Computed properties of V4Ge3Sn (R3m)

This crystal was derived from Si4Ge3Sn (R3m; itself made from Si by substitution) by replacing Si by V.

Method
The DFT code relaxed the cell in r2SCAN, with the DFT code's soft PAW datasets, plane waves to 500 eV, Gaussian smearing of 0.1 eV. A copy was also relaxed with the hybrid HSE06 and PBEsol.

Computing times, on virtual CPUs of a shared AMD EPYC server
Method | k-points | One run
r2SCAN | 10×10×10 | 2.3 min on 1 CPU
PBEsol | 10×10×10 | 1.7 min on 1 CPU
r2SCAN+SOC | 10×10×10 | 2.9 min on 2 CPUs
HSE06 | 8×8×8 | 66 s on 12 CPUs
HSE12 | 8×8×8 | 91 s on 12 CPUs
One run is the wall time to compute the 8-atom cell from scratch, at fixed geometry with those k-points, plus any analysis of its bands, orbitals and charges, which differs between methods.

An atom moved by 1.7 Å as the cell relaxed, so its bonds may not be those that it was built with. The cell's proportions changed by 55% as it relaxed. A machine-learned potential finds that this structure, once disturbed, distorts and gains at least 36 meV per atom. HSE06 tends to make a metal's bands too wide and its moments too large, so a GGA is often nearer to measurement. The density of states is a broadened average over interpolated bands, and can be 20% or more from the value at the Fermi level itself.

Structure
The crystal is trigonal (R3m). Its primitive cell in POSCAR format:
V4Ge3Sn
1.0
4.2808 0 0
-2.1404 -3.7073 0
0 2.4715 -9.1312
V Ge Sn
4 3 1
Direct
0.9037 0.8074 0.711
0.2192 0.4383 0.6575
0.8142 0.6284 0.4426
0.504 0.008 0.5119
0.5965 0.1931 0.7896
0.1307 0.2615 0.3922
0.6879 0.3758 0.0637
0.3938 0.7876 0.1813

Properties
Formation energy (eV/atom): r2SCAN gives 0.091, HSE06 gives 0.052, PBEsol gives 0.072
Volume per atom (Å³): r2SCAN gives 18.11, HSE06 gives 17.91, PBEsol gives 17.76
Density of states at E_F (states/eV per atom): r2SCAN gives 0.83, HSE06 gives 0.54, PBEsol gives 0.93
Highest phonon at Γ (cm⁻¹): r2SCAN gives 308, PBEsol gives 303

It has no band gap in r2SCAN, and the states at the Fermi level are mainly V d. It has none in HSE06 or HSE12 either.

Stability
At 0 K, r2SCAN finds it unstable, with imaginary vibration at the zone centre (down to 28i cm⁻¹). In r2SCAN it is unstable against its elements.